Tetragonal Ti2CrGa2 from first principles

This crystal was modelled from Ti2MoGa2 (P4/mbm) by replacing Mo by Cr.

How was it computed?
VASP relaxed the cell in r2SCAN, with PBE PAW potentials (Ti_sv, Cr, Ga_d), a 450 eV cutoff, Gaussian smearing of 0.1 eV. That geometry also served for PBEsol+SOC (VASP). A copy was also relaxed with PBEsol (GPAW) and the machine-learned potential PET-OMat-S.

Computing times, on virtual CPUs of a shared Intel Xeon server
Method | k-points | One run
r2SCAN (VASP) | 5×5×9 | not given
r2SCAN (GPAW) | 5×5×9 | 3.5 min on 8 CPUs
PBEsol (GPAW) | 5×5×9 | 2.1 min on 4 CPUs
PBEsol+SOC (VASP) | 5×5×9 | not given
PET-OMat-S | n/a | under 1 s on 1 CPU
One run is the wall time to compute the 10-atom cell from scratch, at fixed geometry with those k-points, plus any analysis of its bands, orbitals and charges, which differs between methods.

r2SCAN tends to overstate a metal's moments. The density of states is a broadened average over interpolated bands, and can be 20% or more from the value at the Fermi level itself. The spins were started parallel, and another order may lie lower.

Where are the atoms?
The crystal is tetragonal, P4/mbm (No. 127), with a = 6.693 Å, c = 3.556 Å. Its sites are Ti 4g (0.331, 0.169, 0); Ga 4h (0.132, 0.368, 1/2); Cr 2b (0, 0, 1/2).

What does the calculation predict?
Property | r2SCAN | PBEsol | PBEsol+SOC | PET-OMat-S
Formation energy (eV/atom) | −0.328 | n/a | n/a | −0.237
Spin moment per atom (μB) | 0.42 | 0.23 | 0.29 | n/a
Volume per atom (Å³) | 15.93 | 15.03 | n/a | 15.51
Density of states at E_F (states/eV per atom) | 0.78 | 0.84 | 0.92 | n/a

It has no band gap in r2SCAN, and the states at the Fermi level are mainly Ti d and Cr d.

What is known of its stability?
At 0 K, PET-OMat-S finds almost no stiffness against one strain.